Relaxed structures: Ga5AlP4Sb2

In Ga5AlP4Sb2, every Sb atom was replaced by As or Bi. Each began in the structure of Ga5AlP4Sb2, and the atoms and the lattice relaxed within its symmetry.

Ga5AlP4Sb2 (Pmm2), relaxed in N12 (VASP):
{"group": "Pmm2", "cell": {"a": 3.982, "b": 11.966, "c": 5.638}, "sites": [["Al", "1b", 0, 0.5, 0.0159], ["Ga", "1c", 0.5, 0, 0.5187], ["Ga", "2g", 0, 0.1707, 0.9638], ["Ga", "2h", 0.5, 0.3497, 0.5176], ["P", "1a", 0, 0, 0.7466], ["P", "1d", 0.5, 0.5, 0.2503], ["P", "2g", 0, 0.3438, 0.7534], ["Sb", "2h", 0.5, 0.1738, 0.2495]]}

Ga5AlP4As2 (Pmm2), relaxed in r2SCAN (our DFT code):
{"group": "Pmm2", "cell": {"a": 3.908, "b": 11.724, "c": 5.525}, "sites": [["Al", "1b", 0, 0.5, 0.0053], ["As", "2h", 0.5, 0.1687, 0.2495], ["Ga", "1c", 0.5, 0, 0.5062], ["Ga", "2g", 0, 0.1675, 0.9888], ["Ga", "2h", 0.5, 0.3382, 0.5055], ["P", "1a", 0, 0, 0.7488], ["P", "1d", 0.5, 0.5, 0.2507], ["P", "2g", 0, 0.336, 0.7508]]}

Ga5AlP4As2 (Pmm2), relaxed in PBEsol (our DFT code):
{"group": "Pmm2", "cell": {"a": 3.902, "b": 11.702, "c": 5.514}, "sites": [["Al", "1b", 0, 0.5, 0.0055], ["As", "2h", 0.5, 0.1689, 0.2495], ["Ga", "1c", 0.5, 0, 0.5063], ["Ga", "2g", 0, 0.1675, 0.9884], ["Ga", "2h", 0.5, 0.3384, 0.5058], ["P", "1a", 0, 0, 0.7487], ["P", "1d", 0.5, 0.5, 0.2511], ["P", "2g", 0, 0.336, 0.7506]]}

Ga5AlP4As2 (Pmm2), relaxed in N12 (VASP):
{"group": "Pmm2", "cell": {"a": 3.881, "b": 11.64, "c": 5.485}, "sites": [["Al", "1b", 0, 0.5, 0.0061], ["As", "2h", 0.5, 0.1693, 0.2497], ["Ga", "1c", 0.5, 0, 0.5058], ["Ga", "2g", 0, 0.168, 0.9878], ["Ga", "2h", 0.5, 0.3392, 0.5063], ["P", "1a", 0, 0, 0.7486], ["P", "1d", 0.5, 0.5, 0.2488], ["P", "2g", 0, 0.3373, 0.7515]]}

Ga5AlP4Bi2 (Pmm2), relaxed in PBEsol (our DFT code):
{"group": "Pmm2", "cell": {"a": 4.037, "b": 12.155, "c": 5.741}, "sites": [["Al", "1b", 0, 0.5, 0.0196], ["Bi", "2h", 0.5, 0.1757, 0.2498], ["Ga", "1c", 0.5, 0, 0.523], ["Ga", "2g", 0, 0.1711, 0.9539], ["Ga", "2h", 0.5, 0.3537, 0.5223], ["P", "1a", 0, 0, 0.7454], ["P", "1d", 0.5, 0.5, 0.2528], ["P", "2g", 0, 0.3452, 0.7535]]}

Ga5AlP4Bi2 (Pmm2), relaxed in N12 (VASP):
{"group": "Pmm2", "cell": {"a": 4.022, "b": 12.123, "c": 5.732}, "sites": [["Al", "1b", 0, 0.5, 0.0186], ["Bi", "2h", 0.5, 0.1762, 0.2509], ["Ga", "1c", 0.5, 0, 0.5256], ["Ga", "2g", 0, 0.1721, 0.9526], ["Ga", "2h", 0.5, 0.3554, 0.5226], ["P", "1a", 0, 0, 0.7468], ["P", "1d", 0.5, 0.5, 0.2491], ["P", "2g", 0, 0.3469, 0.7539]]}

Ga5AlP4Bi2 (Pmm2), held on the lattice of Ga5AlP4Sb2, relaxed in r2SCAN (our DFT code):
{"group": "Pmm2", "cell": {"a": 4.016, "b": 12.065, "c": 5.673}, "sites": [["Al", "1b", 0, 0.5, 0.0196], ["Bi", "2h", 0.5, 0.1754, 0.2496], ["Ga", "1c", 0.5, 0, 0.5234], ["Ga", "2g", 0, 0.171, 0.9544], ["Ga", "2h", 0.5, 0.3534, 0.5221], ["P", "1a", 0, 0, 0.7454], ["P", "1d", 0.5, 0.5, 0.2522], ["P", "2g", 0, 0.3451, 0.7535]]}

Ga5AlP4Bi2 (Pmm2), held on the lattice of Ga5AlP4Sb2, relaxed in PBEsol (our DFT code):
{"group": "Pmm2", "cell": {"a": 4.005, "b": 12.033, "c": 5.654}, "sites": [["Al", "1b", 0, 0.5, 0.0205], ["Bi", "2h", 0.5, 0.1762, 0.25], ["Ga", "1c", 0.5, 0, 0.5227], ["Ga", "2g", 0, 0.171, 0.9528], ["Ga", "2h", 0.5, 0.3541, 0.5236], ["P", "1a", 0, 0, 0.7449], ["P", "1d", 0.5, 0.5, 0.252], ["P", "2g", 0, 0.3452, 0.7536]]}

Ga5AlP4Bi2 (Pmm2), held on the lattice of Ga5AlP4Sb2, relaxed in N12 (VASP):
{"group": "Pmm2", "cell": {"a": 3.984, "b": 11.975, "c": 5.631}, "sites": [["Al", "1b", 0, 0.5, 0.0191], ["Bi", "2h", 0.5, 0.1766, 0.2515], ["Ga", "1c", 0.5, 0, 0.5259], ["Ga", "2g", 0, 0.1721, 0.9518], ["Ga", "2h", 0.5, 0.356, 0.5234], ["P", "1a", 0, 0, 0.747], ["P", "1d", 0.5, 0.5, 0.2473], ["P", "2g", 0, 0.3469, 0.7536]]}
